Trigonal Ti3CrSi4 from first principles

Ti3CrSi4 was built from Ti3CrC4 (R-3m; itself made from WTi3C4 by substitution) by replacing C by Si.

Quantum ESPRESSO relaxed the cell in PBEsol, with GBRV 1.5 ultrasoft PBEsol pseudopotentials, cutoffs of 40 Ry for the orbitals and 320 Ry for the density, and Gaussian smearing of 0.1 eV.

Computing times, on virtual CPUs of a shared Intel Xeon server
Method | k-points | One run
PBEsol (Quantum ESPRESSO) | 11×11×11 | 3.9 min on 8 CPUs
r2SCAN (VASP) | 11×11×11 | not given
SCAN+rVV10 (VASP) | 11×11×11 | not given
PBEsol+DMFT (w2dynamics) | 10×10×10 | not given
One run is the wall time to compute the 8-atom cell from scratch, at fixed geometry with those k-points, plus any analysis of its bands, orbitals and charges, which differs between methods. DMFT's k-points and times are for primitive cells, which can have fewer atoms, and one run covers its bands and all the iterations of its loop.

The cell's proportions changed by 53% as it relaxed. A machine-learned potential finds that this structure, once disturbed, distorts and gains at least 178 meV per atom. The properties listed below are for a state with no moment on Cr. The density of states is a broadened average over interpolated bands, and can be 20% or more from the value at the Fermi level itself.

Property | PBEsol
Formation energy (eV/atom) | −0.453
Volume per atom (Å³) | 14.27
Density of states at E_F (states/eV per atom) | 0.55

It has no band gap in PBEsol, and the states at the Fermi level are mainly Ti d and Cr d. The machine-learned potential SevenNet-0 has no result, as it relaxes the crystal to another structure. Dynamical mean-field theory (PBEsol+DMFT in w2dynamics; U = 4.5 eV and J = 0.7 eV on Cr d; U = 3.7 eV and J = 0.57 eV on Ti d) describes the paramagnet at 600 K. Such results depend on U and J. The paramagnet is a Fermi liquid. It has a mass enhancement of 1.2 and no large unscreened d moment.

data_Ti3CrSi4
_symmetry_space_group_name_H-M 'R-3m'
_symmetry_Int_Tables_number 166
_cell_length_a 3.957
_cell_length_b 3.957
_cell_length_c 25.258
_cell_angle_alpha 90
_cell_angle_beta 90
_cell_angle_gamma 120
loop_
_atom_site_label
_atom_site_fract_x
_atom_site_fract_y
_atom_site_fract_z
Si1 0 0 0.12
Si2 0 0 0.3583
Ti1 0 0 0.2551
Ti2 0 0 0.5
Cr1 0 0 0